Relaxed structures: InGa5BAs7

A uniaxial stress strained InGa5BAs7 along [0001]. Positive strain is tensile. Indices refer to the conventional cell of the ordered crystal (R3m). The atoms and the rest of the lattice relaxed, so that the only stress is the imposed one.

InGa5BAs7 (R3m), relaxed in r2SCAN+rVV10:
{"group": "R3m", "cell": {"a": 3.955, "c": 68.297}, "sites": [["As", "3a", 0, 0, 0.0349], ["As", "3a", 0, 0, 0.1766], ["As", "3a", 0, 0, 0.3203], ["As", "3a", 0, 0, 0.4706], ["As", "3a", 0, 0, 0.6057], ["As", "3a", 0, 0, 0.7492], ["As", "3a", 0, 0, 0.8911], ["B", "3a", 0, 0, 0.1463], ["Ga", "3a", 0, 0, 0.2846], ["Ga", "3a", 0, 0, 0.57], ["Ga", "3a", 0, 0, 0.7138], ["Ga", "3a", 0, 0, 0.8555], ["Ga", "3a", 0, 0, 0.9992], ["In", "3a", 0, 0, 0.4322]]}

InGa5BAs7 (R3m), relaxed in HISS:
{"group": "R3m", "cell": {"a": 3.946, "c": 68.184}, "sites": [["As", "3a", 0, 0, 0.035], ["As", "3a", 0, 0, 0.1765], ["As", "3a", 0, 0, 0.3204], ["As", "3a", 0, 0, 0.4703], ["As", "3a", 0, 0, 0.6057], ["As", "3a", 0, 0, 0.7494], ["As", "3a", 0, 0, 0.8911], ["B", "3a", 0, 0, 0.1464], ["Ga", "3a", 0, 0, 0.2847], ["Ga", "3a", 0, 0, 0.57], ["Ga", "3a", 0, 0, 0.7139], ["Ga", "3a", 0, 0, 0.8554], ["Ga", "3a", 0, 0, 0.9993], ["In", "3a", 0, 0, 0.4319]]}

InGa5BAs7 (R3m), -3% uniaxial strain along [0001], relaxed in r2SCAN:
{"group": "R3m", "cell": {"a": 3.996, "c": 66.451}, "sites": [["As", "3a", 0, 0, 0.1085], ["As", "3a", 0, 0, 0.2506], ["As", "3a", 0, 0, 0.394], ["As", "3a", 0, 0, 0.5293], ["As", "3a", 0, 0, 0.6794], ["As", "3a", 0, 0, 0.8232], ["As", "3a", 0, 0, 0.9648], ["B", "3a", 0, 0, 0.8539], ["Ga", "3a", 0, 0, 0.0011], ["Ga", "3a", 0, 0, 0.1447], ["Ga", "3a", 0, 0, 0.2865], ["Ga", "3a", 0, 0, 0.4302], ["Ga", "3a", 0, 0, 0.7156], ["In", "3a", 0, 0, 0.5682]]}

InGa5BAs7 (R3m), -3% uniaxial strain along [0001], relaxed in PBEsol:
{"group": "R3m", "cell": {"a": 3.986, "c": 66.343}, "sites": [["As", "3a", 0, 0, 0.0352], ["As", "3a", 0, 0, 0.1767], ["As", "3a", 0, 0, 0.3206], ["As", "3a", 0, 0, 0.4709], ["As", "3a", 0, 0, 0.606], ["As", "3a", 0, 0, 0.7496], ["As", "3a", 0, 0, 0.8914], ["B", "3a", 0, 0, 0.146], ["Ga", "3a", 0, 0, 0.2843], ["Ga", "3a", 0, 0, 0.5697], ["Ga", "3a", 0, 0, 0.7136], ["Ga", "3a", 0, 0, 0.8551], ["Ga", "3a", 0, 0, 0.999], ["In", "3a", 0, 0, 0.432]]}

InGa5BAs7 (R3m), -3% uniaxial strain along [0001], relaxed in r2SCAN+rVV10:
{"group": "R3m", "cell": {"a": 3.982, "c": 66.236}, "sites": [["As", "3a", 0, 0, 0.1085], ["As", "3a", 0, 0, 0.2506], ["As", "3a", 0, 0, 0.394], ["As", "3a", 0, 0, 0.5293], ["As", "3a", 0, 0, 0.6794], ["As", "3a", 0, 0, 0.8231], ["As", "3a", 0, 0, 0.9649], ["B", "3a", 0, 0, 0.8539], ["Ga", "3a", 0, 0, 0.0011], ["Ga", "3a", 0, 0, 0.1447], ["Ga", "3a", 0, 0, 0.2866], ["Ga", "3a", 0, 0, 0.4302], ["Ga", "3a", 0, 0, 0.7157], ["In", "3a", 0, 0, 0.5681]]}

InGa5BAs7 (R3m), -3% uniaxial strain along [0001], relaxed in HSE06:
{"group": "R3m", "cell": {"a": 4.001, "c": 66.567}, "sites": [["As", "3a", 0, 0, 0.0353], ["As", "3a", 0, 0, 0.1767], ["As", "3a", 0, 0, 0.3207], ["As", "3a", 0, 0, 0.4705], ["As", "3a", 0, 0, 0.606], ["As", "3a", 0, 0, 0.7496], ["As", "3a", 0, 0, 0.8914], ["B", "3a", 0, 0, 0.1462], ["Ga", "3a", 0, 0, 0.2844], ["Ga", "3a", 0, 0, 0.5698], ["Ga", "3a", 0, 0, 0.7136], ["Ga", "3a", 0, 0, 0.8552], ["Ga", "3a", 0, 0, 0.999], ["In", "3a", 0, 0, 0.4316]]}

InGa5BAs7 (R3m), -3% uniaxial strain along [0001], relaxed in HISS:
{"group": "R3m", "cell": {"a": 3.971, "c": 66.133}, "sites": [["As", "3a", 0, 0, 0.1085], ["As", "3a", 0, 0, 0.2504], ["As", "3a", 0, 0, 0.3939], ["As", "3a", 0, 0, 0.5296], ["As", "3a", 0, 0, 0.6794], ["As", "3a", 0, 0, 0.8232], ["As", "3a", 0, 0, 0.9648], ["B", "3a", 0, 0, 0.8538], ["Ga", "3a", 0, 0, 0.001], ["Ga", "3a", 0, 0, 0.1447], ["Ga", "3a", 0, 0, 0.2865], ["Ga", "3a", 0, 0, 0.4301], ["Ga", "3a", 0, 0, 0.7156], ["In", "3a", 0, 0, 0.5685]]}

InGa5BAs7 (R3m), -1.5% uniaxial strain along [0001], relaxed in r2SCAN:
{"group": "R3m", "cell": {"a": 3.983, "c": 67.479}, "sites": [["As", "3a", 0, 0, 0.1087], ["As", "3a", 0, 0, 0.2507], ["As", "3a", 0, 0, 0.3941], ["As", "3a", 0, 0, 0.5294], ["As", "3a", 0, 0, 0.6796], ["As", "3a", 0, 0, 0.8233], ["As", "3a", 0, 0, 0.965], ["B", "3a", 0, 0, 0.8537], ["Ga", "3a", 0, 0, 0.0009], ["Ga", "3a", 0, 0, 0.1446], ["Ga", "3a", 0, 0, 0.2864], ["Ga", "3a", 0, 0, 0.4301], ["Ga", "3a", 0, 0, 0.7155], ["In", "3a", 0, 0, 0.568]]}

InGa5BAs7 (R3m), -1.5% uniaxial strain along [0001], relaxed in PBEsol:
{"group": "R3m", "cell": {"a": 3.972, "c": 67.369}, "sites": [["As", "3a", 0, 0, 0.1088], ["As", "3a", 0, 0, 0.2505], ["As", "3a", 0, 0, 0.3942], ["As", "3a", 0, 0, 0.5292], ["As", "3a", 0, 0, 0.6796], ["As", "3a", 0, 0, 0.8235], ["As", "3a", 0, 0, 0.9649], ["B", "3a", 0, 0, 0.8539], ["Ga", "3a", 0, 0, 0.0009], ["Ga", "3a", 0, 0, 0.1448], ["Ga", "3a", 0, 0, 0.2863], ["Ga", "3a", 0, 0, 0.4302], ["Ga", "3a", 0, 0, 0.7155], ["In", "3a", 0, 0, 0.5678]]}

InGa5BAs7 (R3m), -1.5% uniaxial strain along [0001], relaxed in r2SCAN+rVV10:
{"group": "R3m", "cell": {"a": 3.968, "c": 67.26}, "sites": [["As", "3a", 0, 0, 0.1087], ["As", "3a", 0, 0, 0.2507], ["As", "3a", 0, 0, 0.3941], ["As", "3a", 0, 0, 0.5293], ["As", "3a", 0, 0, 0.6796], ["As", "3a", 0, 0, 0.8233], ["As", "3a", 0, 0, 0.965], ["B", "3a", 0, 0, 0.8538], ["Ga", "3a", 0, 0, 0.001], ["Ga", "3a", 0, 0, 0.1446], ["Ga", "3a", 0, 0, 0.2864], ["Ga", "3a", 0, 0, 0.4301], ["Ga", "3a", 0, 0, 0.7155], ["In", "3a", 0, 0, 0.5679]]}

InGa5BAs7 (R3m), -1.5% uniaxial strain along [0001], relaxed in HSE06:
{"group": "R3m", "cell": {"a": 3.988, "c": 67.597}, "sites": [["As", "3a", 0, 0, 0.1088], ["As", "3a", 0, 0, 0.2505], ["As", "3a", 0, 0, 0.3941], ["As", "3a", 0, 0, 0.5296], ["As", "3a", 0, 0, 0.6795], ["As", "3a", 0, 0, 0.8234], ["As", "3a", 0, 0, 0.9648], ["B", "3a", 0, 0, 0.8537], ["Ga", "3a", 0, 0, 0.0008], ["Ga", "3a", 0, 0, 0.1447], ["Ga", "3a", 0, 0, 0.2862], ["Ga", "3a", 0, 0, 0.4301], ["Ga", "3a", 0, 0, 0.7154], ["In", "3a", 0, 0, 0.5683]]}

InGa5BAs7 (R3m), -1.5% uniaxial strain along [0001], relaxed in HISS:
{"group": "R3m", "cell": {"a": 3.958, "c": 67.156}, "sites": [["As", "3a", 0, 0, 0.0351], ["As", "3a", 0, 0, 0.1766], ["As", "3a", 0, 0, 0.3205], ["As", "3a", 0, 0, 0.4703], ["As", "3a", 0, 0, 0.6059], ["As", "3a", 0, 0, 0.7495], ["As", "3a", 0, 0, 0.8913], ["B", "3a", 0, 0, 0.1463], ["Ga", "3a", 0, 0, 0.2846], ["Ga", "3a", 0, 0, 0.57], ["Ga", "3a", 0, 0, 0.7137], ["Ga", "3a", 0, 0, 0.8554], ["Ga", "3a", 0, 0, 0.9992], ["In", "3a", 0, 0, 0.4317]]}

InGa5BAs7 (R3m), +1.5% uniaxial strain along [0001], relaxed in r2SCAN:
{"group": "R3m", "cell": {"a": 3.96, "c": 69.534}, "sites": [["As", "3a", 0, 0, 0.0348], ["As", "3a", 0, 0, 0.1764], ["As", "3a", 0, 0, 0.3202], ["As", "3a", 0, 0, 0.4706], ["As", "3a", 0, 0, 0.6056], ["As", "3a", 0, 0, 0.7492], ["As", "3a", 0, 0, 0.891], ["B", "3a", 0, 0, 0.1465], ["Ga", "3a", 0, 0, 0.2847], ["Ga", "3a", 0, 0, 0.5701], ["Ga", "3a", 0, 0, 0.7139], ["Ga", "3a", 0, 0, 0.8555], ["Ga", "3a", 0, 0, 0.9993], ["In", "3a", 0, 0, 0.4323]]}

InGa5BAs7 (R3m), +1.5% uniaxial strain along [0001], relaxed in PBEsol:
{"group": "R3m", "cell": {"a": 3.947, "c": 69.421}, "sites": [["As", "3a", 0, 0, 0.0349], ["As", "3a", 0, 0, 0.1762], ["As", "3a", 0, 0, 0.3202], ["As", "3a", 0, 0, 0.4707], ["As", "3a", 0, 0, 0.6055], ["As", "3a", 0, 0, 0.7493], ["As", "3a", 0, 0, 0.8909], ["B", "3a", 0, 0, 0.1463], ["Ga", "3a", 0, 0, 0.2847], ["Ga", "3a", 0, 0, 0.57], ["Ga", "3a", 0, 0, 0.714], ["Ga", "3a", 0, 0, 0.8554], ["Ga", "3a", 0, 0, 0.9994], ["In", "3a", 0, 0, 0.4325]]}

InGa5BAs7 (R3m), +1.5% uniaxial strain along [0001], relaxed in r2SCAN+rVV10:
{"group": "R3m", "cell": {"a": 3.944, "c": 69.308}, "sites": [["As", "3a", 0, 0, 0.0348], ["As", "3a", 0, 0, 0.1764], ["As", "3a", 0, 0, 0.3202], ["As", "3a", 0, 0, 0.4706], ["As", "3a", 0, 0, 0.6056], ["As", "3a", 0, 0, 0.7491], ["As", "3a", 0, 0, 0.891], ["B", "3a", 0, 0, 0.1464], ["Ga", "3a", 0, 0, 0.2847], ["Ga", "3a", 0, 0, 0.5701], ["Ga", "3a", 0, 0, 0.7139], ["Ga", "3a", 0, 0, 0.8555], ["Ga", "3a", 0, 0, 0.9993], ["In", "3a", 0, 0, 0.4324]]}

InGa5BAs7 (R3m), +1.5% uniaxial strain along [0001], relaxed in HSE06:
{"group": "R3m", "cell": {"a": 3.964, "c": 69.656}, "sites": [["As", "3a", 0, 0, 0.035], ["As", "3a", 0, 0, 0.1763], ["As", "3a", 0, 0, 0.3203], ["As", "3a", 0, 0, 0.4704], ["As", "3a", 0, 0, 0.6056], ["As", "3a", 0, 0, 0.7494], ["As", "3a", 0, 0, 0.8909], ["B", "3a", 0, 0, 0.1465], ["Ga", "3a", 0, 0, 0.2848], ["Ga", "3a", 0, 0, 0.5701], ["Ga", "3a", 0, 0, 0.714], ["Ga", "3a", 0, 0, 0.8554], ["Ga", "3a", 0, 0, 0.9994], ["In", "3a", 0, 0, 0.432]]}

InGa5BAs7 (R3m), +1.5% uniaxial strain along [0001], relaxed in HISS:
{"group": "R3m", "cell": {"a": 3.935, "c": 69.201}, "sites": [["As", "3a", 0, 0, 0.0349], ["As", "3a", 0, 0, 0.1763], ["As", "3a", 0, 0, 0.3203], ["As", "3a", 0, 0, 0.4703], ["As", "3a", 0, 0, 0.6056], ["As", "3a", 0, 0, 0.7493], ["As", "3a", 0, 0, 0.891], ["B", "3a", 0, 0, 0.1465], ["Ga", "3a", 0, 0, 0.2848], ["Ga", "3a", 0, 0, 0.5701], ["Ga", "3a", 0, 0, 0.714], ["Ga", "3a", 0, 0, 0.8555], ["Ga", "3a", 0, 0, 0.9994], ["In", "3a", 0, 0, 0.432]]}

InGa5BAs7 (R3m), +3% uniaxial strain along [0001], relaxed in r2SCAN:
{"group": "R3m", "cell": {"a": 3.95, "c": 70.561}, "sites": [["As", "3a", 0, 0, 0.1091], ["As", "3a", 0, 0, 0.2509], ["As", "3a", 0, 0, 0.3945], ["As", "3a", 0, 0, 0.5294], ["As", "3a", 0, 0, 0.6799], ["As", "3a", 0, 0, 0.8237], ["As", "3a", 0, 0, 0.9652], ["B", "3a", 0, 0, 0.8534], ["Ga", "3a", 0, 0, 0.0006], ["Ga", "3a", 0, 0, 0.1444], ["Ga", "3a", 0, 0, 0.286], ["Ga", "3a", 0, 0, 0.4299], ["Ga", "3a", 0, 0, 0.7153], ["In", "3a", 0, 0, 0.5676]]}

InGa5BAs7 (R3m), +3% uniaxial strain along [0001], relaxed in PBEsol:
{"group": "R3m", "cell": {"a": 3.936, "c": 70.447}, "sites": [["As", "3a", 0, 0, 0.1093], ["As", "3a", 0, 0, 0.2508], ["As", "3a", 0, 0, 0.3946], ["As", "3a", 0, 0, 0.5293], ["As", "3a", 0, 0, 0.6799], ["As", "3a", 0, 0, 0.8239], ["As", "3a", 0, 0, 0.9652], ["B", "3a", 0, 0, 0.8536], ["Ga", "3a", 0, 0, 0.0006], ["Ga", "3a", 0, 0, 0.1445], ["Ga", "3a", 0, 0, 0.2859], ["Ga", "3a", 0, 0, 0.4299], ["Ga", "3a", 0, 0, 0.7153], ["In", "3a", 0, 0, 0.5674]]}

InGa5BAs7 (R3m), +3% uniaxial strain along [0001], relaxed in r2SCAN+rVV10:
{"group": "R3m", "cell": {"a": 3.933, "c": 70.333}, "sites": [["As", "3a", 0, 0, 0.0347], ["As", "3a", 0, 0, 0.1763], ["As", "3a", 0, 0, 0.3201], ["As", "3a", 0, 0, 0.4706], ["As", "3a", 0, 0, 0.6055], ["As", "3a", 0, 0, 0.7491], ["As", "3a", 0, 0, 0.8909], ["B", "3a", 0, 0, 0.1465], ["Ga", "3a", 0, 0, 0.2848], ["Ga", "3a", 0, 0, 0.5701], ["Ga", "3a", 0, 0, 0.714], ["Ga", "3a", 0, 0, 0.8556], ["Ga", "3a", 0, 0, 0.9994], ["In", "3a", 0, 0, 0.4325]]}

InGa5BAs7 (R3m), +3% uniaxial strain along [0001], relaxed in HSE06:
{"group": "R3m", "cell": {"a": 3.954, "c": 70.685}, "sites": [["As", "3a", 0, 0, 0.0349], ["As", "3a", 0, 0, 0.1762], ["As", "3a", 0, 0, 0.3202], ["As", "3a", 0, 0, 0.4704], ["As", "3a", 0, 0, 0.6055], ["As", "3a", 0, 0, 0.7493], ["As", "3a", 0, 0, 0.8908], ["B", "3a", 0, 0, 0.1466], ["Ga", "3a", 0, 0, 0.2848], ["Ga", "3a", 0, 0, 0.5701], ["Ga", "3a", 0, 0, 0.7142], ["Ga", "3a", 0, 0, 0.8555], ["Ga", "3a", 0, 0, 0.9995], ["In", "3a", 0, 0, 0.4321]]}

InGa5BAs7 (R3m), +3% uniaxial strain along [0001], relaxed in HISS:
{"group": "R3m", "cell": {"a": 3.925, "c": 70.224}, "sites": [["As", "3a", 0, 0, 0.0349], ["As", "3a", 0, 0, 0.1762], ["As", "3a", 0, 0, 0.3202], ["As", "3a", 0, 0, 0.4703], ["As", "3a", 0, 0, 0.6055], ["As", "3a", 0, 0, 0.7492], ["As", "3a", 0, 0, 0.8908], ["B", "3a", 0, 0, 0.1466], ["Ga", "3a", 0, 0, 0.2848], ["Ga", "3a", 0, 0, 0.5702], ["Ga", "3a", 0, 0, 0.7141], ["Ga", "3a", 0, 0, 0.8555], ["Ga", "3a", 0, 0, 0.9995], ["In", "3a", 0, 0, 0.4321]]}

InGa5BAs7 (R3m), +3% uniaxial strain along [0001], other dimensions held, relaxed in r2SCAN:
{"group": "R3m", "cell": {"a": 3.97, "c": 70.561}, "sites": [["As", "3a", 0, 0, 0.0348], ["As", "3a", 0, 0, 0.1763], ["As", "3a", 0, 0, 0.3201], ["As", "3a", 0, 0, 0.4706], ["As", "3a", 0, 0, 0.6055], ["As", "3a", 0, 0, 0.7492], ["As", "3a", 0, 0, 0.8909], ["B", "3a", 0, 0, 0.1466], ["Ga", "3a", 0, 0, 0.2847], ["Ga", "3a", 0, 0, 0.5701], ["Ga", "3a", 0, 0, 0.714], ["Ga", "3a", 0, 0, 0.8555], ["Ga", "3a", 0, 0, 0.9993], ["In", "3a", 0, 0, 0.4324]]}

InGa5BAs7 (R3m), +3% uniaxial strain along [0001], other dimensions held, relaxed in PBEsol:
{"group": "R3m", "cell": {"a": 3.959, "c": 70.447}, "sites": [["As", "3a", 0, 0, 0.0349], ["As", "3a", 0, 0, 0.1761], ["As", "3a", 0, 0, 0.3201], ["As", "3a", 0, 0, 0.4707], ["As", "3a", 0, 0, 0.6055], ["As", "3a", 0, 0, 0.7493], ["As", "3a", 0, 0, 0.8908], ["B", "3a", 0, 0, 0.1465], ["Ga", "3a", 0, 0, 0.2847], ["Ga", "3a", 0, 0, 0.57], ["Ga", "3a", 0, 0, 0.7141], ["Ga", "3a", 0, 0, 0.8554], ["Ga", "3a", 0, 0, 0.9994], ["In", "3a", 0, 0, 0.4326]]}

InGa5BAs7 (R3m), +3% uniaxial strain along [0001], other dimensions held, relaxed in r2SCAN+rVV10:
{"group": "R3m", "cell": {"a": 3.955, "c": 70.333}, "sites": [["As", "3a", 0, 0, 0.0348], ["As", "3a", 0, 0, 0.1763], ["As", "3a", 0, 0, 0.3201], ["As", "3a", 0, 0, 0.4706], ["As", "3a", 0, 0, 0.6055], ["As", "3a", 0, 0, 0.7491], ["As", "3a", 0, 0, 0.8909], ["B", "3a", 0, 0, 0.1466], ["Ga", "3a", 0, 0, 0.2847], ["Ga", "3a", 0, 0, 0.5701], ["Ga", "3a", 0, 0, 0.714], ["Ga", "3a", 0, 0, 0.8555], ["Ga", "3a", 0, 0, 0.9993], ["In", "3a", 0, 0, 0.4324]]}

InGa5BAs7 (R3m), +3% uniaxial strain along [0001], other dimensions held, relaxed in HSE06:
{"group": "R3m", "cell": {"a": 3.975, "c": 70.685}, "sites": [["As", "3a", 0, 0, 0.0349], ["As", "3a", 0, 0, 0.1762], ["As", "3a", 0, 0, 0.3202], ["As", "3a", 0, 0, 0.4704], ["As", "3a", 0, 0, 0.6055], ["As", "3a", 0, 0, 0.7494], ["As", "3a", 0, 0, 0.8908], ["B", "3a", 0, 0, 0.1467], ["Ga", "3a", 0, 0, 0.2848], ["Ga", "3a", 0, 0, 0.5701], ["Ga", "3a", 0, 0, 0.7141], ["Ga", "3a", 0, 0, 0.8554], ["Ga", "3a", 0, 0, 0.9995], ["In", "3a", 0, 0, 0.432]]}

InGa5BAs7 (R3m), +3% uniaxial strain along [0001], other dimensions held, relaxed in HISS:
{"group": "R3m", "cell": {"a": 3.946, "c": 70.224}, "sites": [["As", "3a", 0, 0, 0.0349], ["As", "3a", 0, 0, 0.1763], ["As", "3a", 0, 0, 0.3202], ["As", "3a", 0, 0, 0.4703], ["As", "3a", 0, 0, 0.6055], ["As", "3a", 0, 0, 0.7493], ["As", "3a", 0, 0, 0.8909], ["B", "3a", 0, 0, 0.1466], ["Ga", "3a", 0, 0, 0.2848], ["Ga", "3a", 0, 0, 0.5701], ["Ga", "3a", 0, 0, 0.7141], ["Ga", "3a", 0, 0, 0.8555], ["Ga", "3a", 0, 0, 0.9995], ["In", "3a", 0, 0, 0.432]]}
